Relaxed structures: VRh

A uniaxial stress strained VRh along [001]. Positive strain is tensile. The atoms and the rest of the lattice relaxed, so that the only stress is the imposed one.

VRh (Cmmm), relaxed in GAM (VASP):
{"group": "Cmmm", "cell": {"a": 5.879, "b": 6.689, "c": 2.798}, "sites": [["Rh", "4j", 0, 0.2855, 0.5], ["V", "4g", 0.2064, 0, 0]]}

VRh (Cmmm), -0.8% uniaxial strain along [001], relaxed in r2SCAN (our DFT code):
{"group": "Cmmm", "cell": {"a": 5.748, "b": 6.706, "c": 2.766}, "sites": [["Rh", "4j", 0, 0.2845, 0.5], ["V", "4g", 0.2033, 0, 0]]}

VRh (Cmmm), -0.8% uniaxial strain along [001], relaxed in PBEsol (our DFT code):
{"group": "Cmmm", "cell": {"a": 5.788, "b": 6.629, "c": 2.732}, "sites": [["Rh", "4j", 0, 0.2866, 0.5], ["V", "4g", 0.2036, 0, 0]]}

VRh (Cmmm), -0.8% uniaxial strain along [001], relaxed in LDA (GPAW):
{"group": "Cmmm", "cell": {"a": 5.763, "b": 6.578, "c": 2.708}, "sites": [["Rh", "4j", 0, 0.2872, 0.5], ["V", "4g", 0.2031, 0, 0]]}

VRh (Cmmm), -0.8% uniaxial strain along [001], relaxed in HSE06 (our DFT code):
{"group": "Cmmm", "cell": {"a": 5.647, "b": 6.686, "c": 2.791}, "sites": [["Rh", "4j", 0, 0.2824, 0.5], ["V", "4g", 0.2018, 0, 0]]}

VRh (Cmmm), +0.8% uniaxial strain along [001], relaxed in r2SCAN (our DFT code):
{"group": "Cmmm", "cell": {"a": 5.726, "b": 6.677, "c": 2.81}, "sites": [["Rh", "4j", 0, 0.2837, 0.5], ["V", "4g", 0.2033, 0, 0]]}

VRh (Cmmm), +0.8% uniaxial strain along [001], relaxed in PBEsol (our DFT code):
{"group": "Cmmm", "cell": {"a": 5.761, "b": 6.604, "c": 2.776}, "sites": [["Rh", "4j", 0, 0.2858, 0.5], ["V", "4g", 0.2036, 0, 0]]}

VRh (Cmmm), +0.8% uniaxial strain along [001], relaxed in LDA (GPAW):
{"group": "Cmmm", "cell": {"a": 5.738, "b": 6.55, "c": 2.752}, "sites": [["Rh", "4j", 0, 0.2865, 0.5], ["V", "4g", 0.2031, 0, 0]]}

VRh (Cmmm), +0.8% uniaxial strain along [001], relaxed in HSE06 (our DFT code):
{"group": "Cmmm", "cell": {"a": 5.63, "b": 6.655, "c": 2.836}, "sites": [["Rh", "4j", 0, 0.2819, 0.5], ["V", "4g", 0.2019, 0, 0]]}

VRh (Cmmm), +1.6% uniaxial strain along [001], relaxed in r2SCAN (our DFT code):
{"group": "Cmmm", "cell": {"a": 5.712, "b": 6.666, "c": 2.832}, "sites": [["Rh", "4j", 0, 0.2834, 0.5], ["V", "4g", 0.2034, 0, 0]]}

VRh (Cmmm), +1.6% uniaxial strain along [001], relaxed in PBEsol (our DFT code):
{"group": "Cmmm", "cell": {"a": 5.745, "b": 6.593, "c": 2.798}, "sites": [["Rh", "4j", 0, 0.2853, 0.5], ["V", "4g", 0.2037, 0, 0]]}

VRh (Cmmm), +1.6% uniaxial strain along [001], relaxed in GAM (VASP):
{"group": "Cmmm", "cell": {"a": 5.852, "b": 6.668, "c": 2.842}, "sites": [["Rh", "4j", 0, 0.2845, 0.5], ["V", "4g", 0.2068, 0, 0]]}

VRh (Cmmm), +1.6% uniaxial strain along [001], relaxed in LDA (GPAW):
{"group": "Cmmm", "cell": {"a": 5.724, "b": 6.538, "c": 2.774}, "sites": [["Rh", "4j", 0, 0.286, 0.5], ["V", "4g", 0.2031, 0, 0]]}

VRh (Cmmm), +1.6% uniaxial strain along [001], relaxed in HSE06 (our DFT code):
{"group": "Cmmm", "cell": {"a": 5.625, "b": 6.638, "c": 2.858}, "sites": [["Rh", "4j", 0, 0.2817, 0.5], ["V", "4g", 0.2018, 0, 0]]}

VRh (Cmmm), +1.6% uniaxial strain along [001], other dimensions held, relaxed in r2SCAN (our DFT code):
{"group": "Cmmm", "cell": {"a": 5.736, "b": 6.693, "c": 2.832}, "sites": [["Rh", "4j", 0, 0.2834, 0.5], ["V", "4g", 0.2032, 0, 0]]}

VRh (Cmmm), +1.6% uniaxial strain along [001], other dimensions held, relaxed in PBEsol (our DFT code):
{"group": "Cmmm", "cell": {"a": 5.774, "b": 6.616, "c": 2.798}, "sites": [["Rh", "4j", 0, 0.2856, 0.5], ["V", "4g", 0.2035, 0, 0]]}

VRh (Cmmm), +1.6% uniaxial strain along [001], other dimensions held, relaxed in LDA (GPAW):
{"group": "Cmmm", "cell": {"a": 5.749, "b": 6.566, "c": 2.774}, "sites": [["Rh", "4j", 0, 0.2862, 0.5], ["V", "4g", 0.2031, 0, 0]]}

VRh (Cmmm), +1.6% uniaxial strain along [001], other dimensions held, relaxed in HSE06 (our DFT code):
{"group": "Cmmm", "cell": {"a": 5.639, "b": 6.668, "c": 2.858}, "sites": [["Rh", "4j", 0, 0.2817, 0.5], ["V", "4g", 0.2017, 0, 0]]}
